Relaxed structures: W7Ni6

Films of W7Ni6 with (10-11) faces were cut to different thicknesses. Each has the bulk's composition, and bare surfaces. The in-plane lattice was held at the bulk's, and all atoms relaxed.

W7Ni6 (R-3m), relaxed in PBEsol:
{"group": "R-3m", "cell": {"a": 4.74, "c": 26.146}, "sites": [["Ni", "18h", 0.0038, 0.5019, 0.4117], ["W", "3a", 0, 0, 0], ["W", "6c", 0, 0, 0.1625], ["W", "6c", 0, 0, 0.3481], ["W", "6c", 0, 0, 0.4528]]}

W7Ni6 (R-3m), relaxed in r2SCAN+rVV10:
{"group": "R-3m", "cell": {"a": 4.743, "c": 26.158}, "sites": [["Ni", "18h", 0.0038, 0.5019, 0.4116], ["W", "3a", 0, 0, 0], ["W", "6c", 0, 0, 0.1626], ["W", "6c", 0, 0, 0.3479], ["W", "6c", 0, 0, 0.4527]]}

The (10-11) surface of W7Ni6 (R-3m), 4.1 Å film, relaxed in r2SCAN:
13
Lattice="4.7553 0 0 -2.3776 8.8529 0 0 0 16.6724" pbc="T T F"
Ni 0 6.297 6.686
W 2.378 5.261 6.823
W 2.378 7.827 7.152
W 0 4.044 7.823
Ni 1.174 1.516 7.857
Ni 3.581 1.516 7.857
W 0 8.214 8.336
W 2.378 3.531 8.85
Ni -1.204 6.058 8.815
Ni 1.204 6.058 8.815
W 2.378 8.6 9.52
W 0 2.314 9.85
Ni 2.378 1.278 9.987

The (10-11) surface of W7Ni6 (R-3m), 4.1 Å film, relaxed in PBEsol:
13
Lattice="4.7397 0 0 -2.3698 8.8222 0 0 0 16.6724" pbc="T T F"
Ni 0 6.286 6.694
W 2.37 5.207 6.833
W 2.37 7.78 7.157
W 0 4.029 7.814
Ni 1.171 1.511 7.855
Ni 3.569 1.511 7.855
W 0 8.185 8.336
Ni -1.199 6.038 8.817
Ni 1.199 6.038 8.817
W 2.37 3.52 8.859
W 2.37 8.591 9.515
W 0 2.342 9.839
Ni 2.37 1.263 9.979

The (10-11) surface of W7Ni6 (R-3m), 4.1 Å film, relaxed in r2SCAN+rVV10:
13
Lattice="4.7437 0 0 -2.3718 8.8252 0 0 0 16.6724" pbc="T T F"
Ni 0 6.279 6.688
W 2.372 5.24 6.819
W 2.372 7.806 7.149
W 0 4.027 7.816
Ni 1.171 1.514 7.857
Ni 3.573 1.514 7.857
W 0 8.188 8.336
Ni -1.201 6.037 8.815
Ni 1.201 6.037 8.815
W 2.372 3.525 8.856
W 2.372 8.57 9.523
W 0 2.311 9.853
Ni 2.372 1.273 9.985

The (10-11) surface of W7Ni6 (R-3m), 8.1 Å film, relaxed in r2SCAN:
26
Lattice="4.7553 0 0 -2.3776 8.8529 0 0 0 20.7277" pbc="T T F"
Ni 0 6.264 6.623
W 2.378 5.219 6.78
W 2.378 7.842 7.116
W 0 4.041 7.786
Ni 1.143 1.602 7.911
Ni 3.612 1.602 7.911
W 0 8.304 8.183
Ni -1.182 6.138 8.761
Ni 1.182 6.138 8.761
W 2.378 3.631 8.991
W 2.378 8.381 9.738
Ni 2.378 1.157 9.94
W 0 2.216 10.1
W 0 4.72 10.627
Ni 2.378 5.779 10.788
W 0 7.408 10.989
W 2.378 3.305 11.736
Ni 1.182 0.798 11.967
Ni 3.573 0.798 11.967
W 2.378 7.485 12.544
Ni -1.143 5.334 12.816
Ni 1.143 5.334 12.816
W 0 2.895 12.942
W 0 7.947 13.611
W 2.378 1.717 13.947
Ni 0 0.672 14.105

The (10-11) surface of W7Ni6 (R-3m), 8.1 Å film, relaxed in PBEsol:
26
Lattice="4.7397 0 0 -2.3698 8.8222 0 0 0 20.7277" pbc="T T F"
Ni 0 6.238 6.639
W 2.37 5.18 6.795
W 2.37 7.813 7.139
W 0 4.017 7.797
Ni 1.142 1.594 7.911
Ni 3.598 1.594 7.911
W 0 8.268 8.195
Ni -1.181 6.108 8.77
Ni 1.181 6.108 8.77
W 2.37 3.619 9.002
W 2.37 8.349 9.749
Ni 2.37 1.155 9.938
W 0 2.211 10.096
W 0 4.701 10.632
Ni 2.37 5.757 10.789
W 0 7.385 10.979
W 2.37 3.293 11.726
Ni 1.181 0.804 11.958
Ni 3.559 0.804 11.958
W 2.37 7.466 12.532
Ni -1.142 5.318 12.816
Ni 1.142 5.318 12.816
W 0 2.895 12.931
W 0 7.921 13.589
W 2.37 1.732 13.933
Ni 0 0.674 14.089

The (10-11) surface of W7Ni6 (R-3m), 8.1 Å film, relaxed in r2SCAN+rVV10:
26
Lattice="4.7437 0 0 -2.3718 8.8252 0 0 0 20.7277" pbc="T T F"
Ni 0 6.248 6.629
W 2.372 5.193 6.784
W 2.372 7.821 7.118
W 0 4.025 7.786
Ni 1.141 1.598 7.914
Ni 3.602 1.598 7.914
W 0 8.277 8.186
Ni -1.18 6.118 8.764
Ni 1.18 6.118 8.764
W 2.372 3.626 8.998
W 2.372 8.353 9.741
Ni 2.372 1.152 9.942
W 0 2.208 10.101
W 0 4.706 10.626
Ni 2.372 5.763 10.786
W 0 7.386 10.987
W 2.372 3.288 11.73
Ni 1.18 0.796 11.963
Ni 3.563 0.796 11.963
W 2.372 7.462 12.542
Ni -1.141 5.316 12.813
Ni 1.141 5.316 12.813
W 0 2.889 12.941
W 0 7.919 13.61
W 2.372 1.721 13.943
Ni 0 0.667 14.099

The (10-11) surface of W7Ni6 (R-3m), 12.2 Å film, relaxed in r2SCAN:
39
Lattice="4.7553 0 0 -2.3776 8.8529 0 0 0 24.783" pbc="T T F"
Ni 0 6.243 6.6
W 2.378 5.196 6.76
W 2.378 7.827 7.095
W 0 4.032 7.783
Ni 1.143 1.602 7.933
Ni 3.612 1.602 7.933
W 0 8.308 8.145
Ni -1.18 6.14 8.733
Ni 1.18 6.14 8.733
W 2.378 3.628 8.979
W 2.378 8.396 9.681
Ni 2.378 1.141 9.961
W 0 2.223 10.145
W 0 4.701 10.609
Ni 2.378 5.758 10.737
W 0 7.428 10.939
W 2.378 3.374 11.738
Ni 1.204 0.847 11.988
Ni 3.551 0.847 11.988
W 2.378 7.575 12.392
Ni -1.174 5.45 12.795
Ni 1.174 5.45 12.795
W 0 2.923 13.045
W 0 7.722 13.844
Ni 0 0.539 14.046
W 2.378 1.596 14.174
W 2.378 4.073 14.638
Ni 0 5.156 14.822
W 2.378 6.754 15.102
W 0 2.669 15.804
Ni 1.198 0.157 16.05
Ni 3.558 0.157 16.05
W 0 6.842 16.638
Ni -1.235 4.695 16.85
Ni 1.235 4.695 16.85
W 2.378 2.265 17
W 2.378 7.323 17.688
W 0 1.101 18.023
Ni 2.378 0.054 18.183

The (10-11) surface of W7Ni6 (R-3m), 12.2 Å film, relaxed in PBEsol:
39
Lattice="4.7397 0 0 -2.3698 8.8222 0 0 0 24.783" pbc="T T F"
Ni 0 6.22 6.621
W 2.37 5.154 6.786
W 2.37 7.794 7.12
W 0 4.008 7.8
Ni 1.141 1.594 7.941
Ni 3.599 1.594 7.941
W 0 8.272 8.165
Ni -1.177 6.111 8.747
Ni 1.177 6.111 8.747
W 2.37 3.613 8.997
W 2.37 8.364 9.696
Ni 2.37 1.138 9.966
W 0 2.217 10.149
W 0 4.682 10.617
Ni 2.37 5.734 10.744
W 0 7.401 10.945
W 2.37 3.36 11.742
Ni 1.201 0.847 11.987
Ni 3.539 0.847 11.987
W 2.37 7.549 12.392
Ni -1.169 5.428 12.796
Ni 1.169 5.428 12.796
W 0 2.915 13.041
W 0 7.697 13.838
Ni 0 0.541 14.039
W 2.37 1.594 14.166
W 2.37 4.058 14.634
Ni 0 5.137 14.817
W 2.37 6.733 15.087
W 0 2.662 15.786
Ni 1.193 0.164 16.036
Ni 3.547 0.164 16.036
W 0 6.825 16.618
Ni -1.229 4.681 16.842
Ni 1.229 4.681 16.842
W 2.37 2.267 16.983
W 2.37 7.304 17.663
W 0 1.121 17.997
Ni 2.37 0.055 18.162

The (10-11) surface of W7Ni6 (R-3m), 12.2 Å film, relaxed in r2SCAN+rVV10:
39
Lattice="4.7437 0 0 -2.3718 8.8252 0 0 0 24.783" pbc="T T F"
Ni 0 6.228 6.611
W 2.372 5.173 6.77
W 2.372 7.808 7.101
W 0 4.016 7.788
Ni 1.141 1.599 7.941
Ni 3.603 1.599 7.941
W 0 8.282 8.154
Ni -1.178 6.12 8.741
Ni 1.178 6.12 8.741
W 2.372 3.622 8.99
W 2.372 8.369 9.688
Ni 2.372 1.139 9.967
W 0 2.216 10.15
W 0 4.688 10.612
Ni 2.372 5.741 10.74
W 0 7.406 10.943
W 2.372 3.36 11.738
Ni 1.201 0.845 11.989
Ni 3.542 0.845 11.989
W 2.372 7.551 12.392
Ni -1.17 5.432 12.794
Ni 1.17 5.432 12.794
W 0 2.918 13.045
W 0 7.697 13.84
Ni 0 0.536 14.043
W 2.372 1.59 14.171
W 2.372 4.061 14.633
Ni 0 5.138 14.816
W 2.372 6.734 15.095
W 0 2.655 15.793
Ni 1.194 0.157 16.042
Ni 3.55 0.157 16.042
W 0 6.82 16.629
Ni -1.231 4.679 16.842
Ni 1.231 4.679 16.842
W 2.372 2.261 16.995
W 2.372 7.295 17.682
W 0 1.105 18.013
Ni 2.372 0.049 18.172
